Relaxed structures: In2Ga2P3Sb

In In2Ga2P3Sb, a fraction x of the In atoms was replaced by Al. Every composition used one cell of 16 atoms with 4 of these sites, and the atoms and the lattice relaxed.

In2Ga2P3Sb (Cm), relaxed in r2SCAN (VASP):
{"group": "Cm", "cell": {"a": 7.167, "b": 4.14, "c": 13.753, "beta": 100.02}, "sites": [["Ga", "2a", 0.0031, 0, 0.0081], ["Ga", "2a", 0.2464, 0, 0.7397], ["In", "2a", 0.0005, 0.5, 0.5019], ["In", "2a", 0.2496, 0.5, 0.2488], ["P", "2a", 0.1867, 0.5, 0.0594], ["P", "2a", 0.1886, 0, 0.5663], ["P", "2a", 0.4378, 0, 0.3135], ["Sb", "2a", 0.4372, 0.5, 0.8123]]}

In2Ga2P3Sb (Cm), relaxed in PBEsol (VASP):
{"group": "Cm", "cell": {"a": 7.139, "b": 4.123, "c": 13.705, "beta": 100.02}, "sites": [["Ga", "2a", 0.0034, 0, 0.0092], ["Ga", "2a", 0.2462, 0, 0.7395], ["In", "2a", 0.0004, 0.5, 0.5015], ["In", "2a", 0.2496, 0.5, 0.2485], ["P", "2a", 0.1867, 0.5, 0.0592], ["P", "2a", 0.1885, 0, 0.5659], ["P", "2a", 0.4378, 0, 0.3133], ["Sb", "2a", 0.4374, 0.5, 0.813]]}

AlIn3Ga4P6Sb2 (Pm), relaxed in PBEsol (VASP):
{"group": "Pm", "cell": {"a": 7.072, "b": 4.083, "c": 13.578, "beta": 99.99}, "sites": [["Al", "1b", 0.9994, 0.5, 0.4981], ["Ga", "1a", 0.758, 0, 0.2659], ["Ga", "1a", 0.9965, 0, 0.9903], ["Ga", "1b", 0.2519, 0.5, 0.263], ["Ga", "1b", 0.4965, 0.5, 0.9908], ["In", "1a", 0.246, 0, 0.7471], ["In", "1a", 0.4999, 0, 0.498], ["In", "1b", 0.753, 0.5, 0.7493], ["P", "1a", 0.3115, 0, 0.9385], ["P", "1a", 0.5624, 0, 0.6866], ["P", "1a", 0.8287, 0, 0.4421], ["P", "1b", 0.0586, 0.5, 0.6759], ["P", "1b", 0.2978, 0.5, 0.4379], ["P", "1b", 0.814, 0.5, 0.9397], ["Sb", "1a", 0.0619, 0, 0.1867], ["Sb", "1b", 0.5638, 0.5, 0.1901]]}

AlInGa2P3Sb (Pm), relaxed in r2SCAN (VASP):
{"group": "Pm", "cell": {"a": 7.03, "b": 4.055, "c": 13.47, "beta": 99.97}, "sites": [["Al", "1b", 0.7518, 0.5, 0.7486], ["Al", "1b", 0.9974, 0.5, 0.5004], ["Ga", "1a", 0.758, 0, 0.2654], ["Ga", "1a", 0.994, 0, 0.9859], ["Ga", "1b", 0.2511, 0.5, 0.2634], ["Ga", "1b", 0.4987, 0.5, 0.9891], ["In", "1a", 0.2464, 0, 0.7459], ["In", "1a", 0.5036, 0, 0.5027], ["P", "1a", 0.3124, 0, 0.9377], ["P", "1a", 0.5807, 0, 0.6949], ["P", "1a", 0.8295, 0, 0.4423], ["P", "1b", 0.0433, 0.5, 0.6796], ["P", "1b", 0.2978, 0.5, 0.441], ["P", "1b", 0.8112, 0.5, 0.9288], ["Sb", "1a", 0.0605, 0, 0.1846], ["Sb", "1b", 0.5636, 0.5, 0.1895]]}

AlInGa2P3Sb (Pm), relaxed in PBEsol (VASP):
{"group": "Pm", "cell": {"a": 7.008, "b": 4.045, "c": 13.438, "beta": 100.01}, "sites": [["Al", "1b", 0.7517, 0.5, 0.749], ["Al", "1b", 0.9979, 0.5, 0.5006], ["Ga", "1a", 0.7579, 0, 0.2656], ["Ga", "1a", 0.9935, 0, 0.9853], ["Ga", "1b", 0.2514, 0.5, 0.2636], ["Ga", "1b", 0.498, 0.5, 0.9881], ["In", "1a", 0.2466, 0, 0.7463], ["In", "1a", 0.5039, 0, 0.503], ["P", "1a", 0.3122, 0, 0.9379], ["P", "1a", 0.58, 0, 0.6949], ["P", "1a", 0.8292, 0, 0.4424], ["P", "1b", 0.0441, 0.5, 0.6801], ["P", "1b", 0.2989, 0.5, 0.441], ["P", "1b", 0.8111, 0.5, 0.9295], ["Sb", "1a", 0.0602, 0, 0.1841], ["Sb", "1b", 0.5634, 0.5, 0.1886]]}

Al3InGa4P6Sb2 (Pm), relaxed in PBEsol (VASP):
{"group": "Pm", "cell": {"a": 6.944, "b": 4.009, "c": 13.325, "beta": 100.01}, "sites": [["Al", "1a", 0.2481, 0, 0.7448], ["Al", "1a", 0.4979, 0, 0.5004], ["Al", "1b", 0.0034, 0.5, 0.503], ["Ga", "1a", 0.7561, 0, 0.2688], ["Ga", "1a", 0.9976, 0, 0.9875], ["Ga", "1b", 0.2562, 0.5, 0.2678], ["Ga", "1b", 0.4931, 0.5, 0.9854], ["In", "1b", 0.7488, 0.5, 0.7441], ["P", "1a", 0.3089, 0, 0.9273], ["P", "1a", 0.5444, 0, 0.6798], ["P", "1a", 0.8164, 0, 0.449], ["P", "1b", 0.0767, 0.5, 0.6842], ["P", "1b", 0.3153, 0.5, 0.446], ["P", "1b", 0.8123, 0.5, 0.9367], ["Sb", "1a", 0.063, 0, 0.188], ["Sb", "1b", 0.562, 0.5, 0.1871]]}

Al2Ga2P3Sb (Cm), relaxed in r2SCAN (VASP):
{"group": "Cm", "cell": {"a": 6.894, "b": 3.98, "c": 13.225, "beta": 100.02}, "sites": [["Al", "2a", 0.252, 0.5, 0.2558], ["Al", "2a", 0.4986, 0, 0.4949], ["Ga", "2a", 0.0047, 0, 0.0165], ["Ga", "2a", 0.2442, 0, 0.7317], ["P", "2a", 0.184, 0, 0.5509], ["P", "2a", 0.1906, 0.5, 0.0738], ["P", "2a", 0.4376, 0, 0.3124], ["Sb", "2a", 0.4382, 0.5, 0.8139]]}

Al2Ga2P3Sb (Cm), relaxed in PBEsol (VASP):
{"group": "Cm", "cell": {"a": 6.88, "b": 3.974, "c": 13.202, "beta": 100.03}, "sites": [["Al", "2a", 0.2519, 0.5, 0.2557], ["Al", "2a", 0.4984, 0, 0.4949], ["Ga", "2a", 0.0057, 0, 0.0171], ["Ga", "2a", 0.2438, 0, 0.7315], ["P", "2a", 0.1837, 0, 0.5509], ["P", "2a", 0.1911, 0.5, 0.0733], ["P", "2a", 0.4373, 0, 0.3121], ["Sb", "2a", 0.4381, 0.5, 0.8145]]}
